Relaxed structures: Ru3PtGeSi3

In Ru3PtGeSi3, every Ru atom was replaced by V, Mo or Pd. Each began in the structure of Ru3PtGeSi3, and the atoms and the lattice relaxed within its symmetry.

Ru3PtGeSi3 (P4mm), relaxed in HSE06:
{"group": "P4mm", "cell": {"a": 2.991, "c": 11.638}, "sites": [["Ge", "1b", 0.5, 0.5, 0.6265], ["Pt", "1a", 0, 0, 0.2487], ["Ru", "1a", 0, 0, 0.0035], ["Ru", "1a", 0, 0, 0.4922], ["Ru", "1a", 0, 0, 0.7568], ["Si", "1b", 0.5, 0.5, 0.1191], ["Si", "1b", 0.5, 0.5, 0.3777], ["Si", "1b", 0.5, 0.5, 0.8755]]}

V3PtGeSi3 (P4mm), unstable to distortion according to a learned potential, relaxed in PBEsol:
{"group": "P4mm", "cell": {"a": 3.126, "c": 10.839}, "sites": [["Ge", "1b", 0.5, 0.5, 0.6328], ["Pt", "1a", 0, 0, 0.2431], ["Si", "1b", 0.5, 0.5, 0.1084], ["Si", "1b", 0.5, 0.5, 0.3873], ["Si", "1b", 0.5, 0.5, 0.8767], ["V", "1a", 0, 0, 0.5047], ["V", "1a", 0, 0, 0.7612], ["V", "1a", 0, 0, 0.9859]]}

V3PtGeSi3 (P4mm), unstable to distortion according to a learned potential, relaxed in HSE06:
{"group": "P4mm", "cell": {"a": 3.134, "c": 10.846}, "sites": [["Ge", "1b", 0.5, 0.5, 0.6365], ["Pt", "1a", 0, 0, 0.2396], ["Si", "1b", 0.5, 0.5, 0.1048], ["Si", "1b", 0.5, 0.5, 0.3945], ["Si", "1b", 0.5, 0.5, 0.876], ["V", "1a", 0, 0, 0.502], ["V", "1a", 0, 0, 0.7628], ["V", "1a", 0, 0, 0.9839]]}

Mo3PtGeSi3 (P4mm), unstable to distortion according to a learned potential, relaxed in PBEsol:
{"group": "P4mm", "cell": {"a": 3.082, "c": 11.815}, "sites": [["Ge", "1b", 0.5, 0.5, 0.6252], ["Mo", "1a", 0, 0, 0.0017], ["Mo", "1a", 0, 0, 0.493], ["Mo", "1a", 0, 0, 0.7577], ["Pt", "1a", 0, 0, 0.2483], ["Si", "1b", 0.5, 0.5, 0.1161], ["Si", "1b", 0.5, 0.5, 0.3787], ["Si", "1b", 0.5, 0.5, 0.8794]]}

Mo3PtGeSi3 (P4mm), unstable to distortion according to a learned potential, relaxed in HSE06:
{"group": "P4mm", "cell": {"a": 3.088, "c": 11.799}, "sites": [["Ge", "1b", 0.5, 0.5, 0.6257], ["Mo", "1a", 0, 0, 0.0008], ["Mo", "1a", 0, 0, 0.4926], ["Mo", "1a", 0, 0, 0.7592], ["Pt", "1a", 0, 0, 0.2478], ["Si", "1b", 0.5, 0.5, 0.1125], ["Si", "1b", 0.5, 0.5, 0.3822], ["Si", "1b", 0.5, 0.5, 0.8791]]}

Pd3PtGeSi3 (P4mm), unstable to distortion according to a learned potential, relaxed in PBEsol:
{"group": "P4mm", "cell": {"a": 3.017, "c": 12.706}, "sites": [["Ge", "1b", 0.5, 0.5, 0.6249], ["Pd", "1a", 0, 0, 0.0051], ["Pd", "1a", 0, 0, 0.4729], ["Pd", "1a", 0, 0, 0.7781], ["Pt", "1a", 0, 0, 0.2434], ["Si", "1b", 0.5, 0.5, 0.1255], ["Si", "1b", 0.5, 0.5, 0.3681], ["Si", "1b", 0.5, 0.5, 0.8821]]}

Pd3PtGeSi3 (P4mm), unstable to distortion according to a learned potential, relaxed in HSE06:
{"group": "P4mm", "cell": {"a": 3.021, "c": 12.842}, "sites": [["Ge", "1b", 0.5, 0.5, 0.625], ["Pd", "1a", 0, 0, 0.0064], ["Pd", "1a", 0, 0, 0.47], ["Pd", "1a", 0, 0, 0.781], ["Pt", "1a", 0, 0, 0.2406], ["Si", "1b", 0.5, 0.5, 0.1268], ["Si", "1b", 0.5, 0.5, 0.367], ["Si", "1b", 0.5, 0.5, 0.8832]]}

Mo3PtGeSi3 (P4mm), held on the lattice of Ru3PtGeSi3, relaxed in r2SCAN:
{"group": "P4mm", "cell": {"a": 2.996, "c": 11.72}, "sites": [["Ge", "1b", 0.5, 0.5, 0.6249], ["Mo", "1a", 0, 0, 0.0022], ["Mo", "1a", 0, 0, 0.4928], ["Mo", "1a", 0, 0, 0.7571], ["Pt", "1a", 0, 0, 0.2482], ["Si", "1b", 0.5, 0.5, 0.117], ["Si", "1b", 0.5, 0.5, 0.3777], ["Si", "1b", 0.5, 0.5, 0.8802]]}

Mo3PtGeSi3 (P4mm), held on the lattice of Ru3PtGeSi3, relaxed in PBEsol:
{"group": "P4mm", "cell": {"a": 2.99, "c": 11.695}, "sites": [["Ge", "1b", 0.5, 0.5, 0.625], ["Mo", "1a", 0, 0, 0.0019], ["Mo", "1a", 0, 0, 0.4934], ["Mo", "1a", 0, 0, 0.7566], ["Pt", "1a", 0, 0, 0.2483], ["Si", "1b", 0.5, 0.5, 0.1173], ["Si", "1b", 0.5, 0.5, 0.3779], ["Si", "1b", 0.5, 0.5, 0.8795]]}

Mo3PtGeSi3 (P4mm), held on the lattice of Ru3PtGeSi3, relaxed in HSE06:
{"group": "P4mm", "cell": {"a": 2.991, "c": 11.638}, "sites": [["Ge", "1b", 0.5, 0.5, 0.6253], ["Mo", "1a", 0, 0, 0.0011], ["Mo", "1a", 0, 0, 0.4932], ["Mo", "1a", 0, 0, 0.7579], ["Pt", "1a", 0, 0, 0.2477], ["Si", "1b", 0.5, 0.5, 0.1149], ["Si", "1b", 0.5, 0.5, 0.3803], ["Si", "1b", 0.5, 0.5, 0.8796]]}
